Relaxed structures: AuIn2

In AuIn2, every Au atom was replaced by Zn, Cd or Pt. Each began in the structure of AuIn2, and the atoms and the lattice relaxed within its symmetry.

AuIn2 (Fm-3m), relaxed in PBE+SOC (VASP):
{"group": "Fm-3m", "cell": {"a": 6.673}, "sites": [["Au", "4a", 0, 0, 0], ["In", "8c", 0.25, 0.25, 0.25]]}

ZnIn2 (Fm-3m), relaxed in PBE+SOC (VASP):
{"group": "Fm-3m", "cell": {"a": 6.66}, "sites": [["In", "8c", 0.25, 0.25, 0.25], ["Zn", "4a", 0, 0, 0]]}

CdIn2 (Fm-3m), unstable to distortion according to a learned potential, relaxed in PBE+SOC (VASP):
{"group": "Fm-3m", "cell": {"a": 7.002}, "sites": [["Cd", "4a", 0, 0, 0], ["In", "8c", 0.25, 0.25, 0.25]]}

PtIn2 (Fm-3m), relaxed in PBE+SOC (VASP):
{"group": "Fm-3m", "cell": {"a": 6.471}, "sites": [["In", "8c", 0.25, 0.25, 0.25], ["Pt", "4a", 0, 0, 0]]}

ZnIn2 (Fm-3m), held on the lattice of AuIn2, relaxed in PBEsol (our DFT code):
{"group": "Fm-3m", "cell": {"a": 6.544}, "sites": [["In", "8c", 0.25, 0.25, 0.25], ["Zn", "4a", 0, 0, 0]]}

ZnIn2 (Fm-3m), held on the lattice of AuIn2, relaxed in PBE+SOC (VASP):
{"group": "Fm-3m", "cell": {"a": 6.673}, "sites": [["In", "8c", 0.25, 0.25, 0.25], ["Zn", "4a", 0, 0, 0]]}

ZnIn2 (Fm-3m), held on the lattice of AuIn2, relaxed in r2SCAN (our DFT code):
{"group": "Fm-3m", "cell": {"a": 6.576}, "sites": [["In", "8c", 0.25, 0.25, 0.25], ["Zn", "4a", 0, 0, 0]]}
